Relaxed structures: In3GaAlSb5

In In3GaAlSb5, every In atom was replaced by B, Y or Au. Each began in the structure of In3GaAlSb5, and the atoms and the lattice relaxed within its symmetry.

B3GaAlSb5 (R3m), relaxed in PBEsol:
{"group": "R3m", "cell": {"a": 3.914, "c": 49.488}, "sites": [["Al", "3a", 0, 0, 0.4006], ["B", "3a", 0, 0, 0.1968], ["B", "3a", 0, 0, 0.8036], ["B", "3a", 0, 0, 0.999], ["Ga", "3a", 0, 0, 0.5972], ["Sb", "3a", 0, 0, 0.1509], ["Sb", "3a", 0, 0, 0.3467], ["Sb", "3a", 0, 0, 0.5443], ["Sb", "3a", 0, 0, 0.7577], ["Sb", "3a", 0, 0, 0.9532]]}

B3GaAlSb5 (R3m), relaxed in HSE06:
{"group": "R3m", "cell": {"a": 3.934, "c": 49.436}, "sites": [["Al", "3a", 0, 0, 0.4009], ["B", "3a", 0, 0, 0.1967], ["B", "3a", 0, 0, 0.8034], ["B", "3a", 0, 0, 0.9991], ["Ga", "3a", 0, 0, 0.5976], ["Sb", "3a", 0, 0, 0.1508], ["Sb", "3a", 0, 0, 0.3468], ["Sb", "3a", 0, 0, 0.5444], ["Sb", "3a", 0, 0, 0.7572], ["Sb", "3a", 0, 0, 0.9531]]}

Y3GaAlSb5 (R3m), unstable to distortion according to a learned potential, relaxed in PBEsol:
{"group": "R3m", "cell": {"a": 4.504, "c": 60.294}, "sites": [["Al", "3a", 0, 0, 0.3983], ["Ga", "3a", 0, 0, 0.6006], ["Sb", "3a", 0, 0, 0.1514], ["Sb", "3a", 0, 0, 0.3541], ["Sb", "3a", 0, 0, 0.5566], ["Sb", "3a", 0, 0, 0.7456], ["Sb", "3a", 0, 0, 0.948], ["Y", "3a", 0, 0, 0.2009], ["Y", "3a", 0, 0, 0.796], ["Y", "3a", 0, 0, 0.9986]]}

Y3GaAlSb5 (R3m), unstable to distortion according to a learned potential, relaxed in HSE06:
{"group": "R3m", "cell": {"a": 4.573, "c": 60.284}, "sites": [["Al", "3a", 0, 0, 0.6017], ["Ga", "3a", 0, 0, 0.3994], ["Sb", "3a", 0, 0, 0.0521], ["Sb", "3a", 0, 0, 0.2547], ["Sb", "3a", 0, 0, 0.4437], ["Sb", "3a", 0, 0, 0.6461], ["Sb", "3a", 0, 0, 0.8488], ["Y", "3a", 0, 0, 0.001], ["Y", "3a", 0, 0, 0.2037], ["Y", "3a", 0, 0, 0.7988]]}

Au3GaAlSb5 (R3m), relaxed in PBEsol:
{"group": "R3m", "cell": {"a": 4.301, "c": 53.628}, "sites": [["Al", "3a", 0, 0, 0.5995], ["Au", "3a", 0, 0, 0.0009], ["Au", "3a", 0, 0, 0.2001], ["Au", "3a", 0, 0, 0.7999], ["Ga", "3a", 0, 0, 0.4003], ["Sb", "3a", 0, 0, 0.0507], ["Sb", "3a", 0, 0, 0.2498], ["Sb", "3a", 0, 0, 0.4502], ["Sb", "3a", 0, 0, 0.6495], ["Sb", "3a", 0, 0, 0.8491]]}

Au3GaAlSb5 (R3m), relaxed in HSE06:
{"group": "R3m", "cell": {"a": 4.308, "c": 54.304}, "sites": [["Al", "3a", 0, 0, 0.4007], ["Au", "3a", 0, 0, 0.1999], ["Au", "3a", 0, 0, 0.7995], ["Au", "3a", 0, 0, 0.9988], ["Ga", "3a", 0, 0, 0.5997], ["Sb", "3a", 0, 0, 0.1511], ["Sb", "3a", 0, 0, 0.3513], ["Sb", "3a", 0, 0, 0.55], ["Sb", "3a", 0, 0, 0.75], ["Sb", "3a", 0, 0, 0.949]]}

Au3GaAlSb5 (R3m), held on the lattice of In3GaAlSb5, relaxed in r2SCAN:
{"group": "R3m", "cell": {"a": 4.523, "c": 55.465}, "sites": [["Al", "3a", 0, 0, 0.5991], ["Au", "3a", 0, 0, 0], ["Au", "3a", 0, 0, 0.1994], ["Au", "3a", 0, 0, 0.8], ["Ga", "3a", 0, 0, 0.4005], ["Sb", "3a", 0, 0, 0.0507], ["Sb", "3a", 0, 0, 0.2495], ["Sb", "3a", 0, 0, 0.4514], ["Sb", "3a", 0, 0, 0.6497], ["Sb", "3a", 0, 0, 0.8495]]}

Au3GaAlSb5 (R3m), held on the lattice of In3GaAlSb5, relaxed in PBEsol:
{"group": "R3m", "cell": {"a": 4.502, "c": 55.158}, "sites": [["Al", "3a", 0, 0, 0.5992], ["Au", "3a", 0, 0, 0.0002], ["Au", "3a", 0, 0, 0.1993], ["Au", "3a", 0, 0, 0.8], ["Ga", "3a", 0, 0, 0.4005], ["Sb", "3a", 0, 0, 0.0504], ["Sb", "3a", 0, 0, 0.2492], ["Sb", "3a", 0, 0, 0.4517], ["Sb", "3a", 0, 0, 0.6501], ["Sb", "3a", 0, 0, 0.8495]]}

Au3GaAlSb5 (R3m), held on the lattice of In3GaAlSb5, relaxed in HSE06:
{"group": "R3m", "cell": {"a": 4.518, "c": 55.404}, "sites": [["Al", "3a", 0, 0, 0.599], ["Au", "3a", 0, 0, 0.0002], ["Au", "3a", 0, 0, 0.1995], ["Au", "3a", 0, 0, 0.8], ["Ga", "3a", 0, 0, 0.4004], ["Sb", "3a", 0, 0, 0.051], ["Sb", "3a", 0, 0, 0.2496], ["Sb", "3a", 0, 0, 0.4516], ["Sb", "3a", 0, 0, 0.6492], ["Sb", "3a", 0, 0, 0.8495]]}
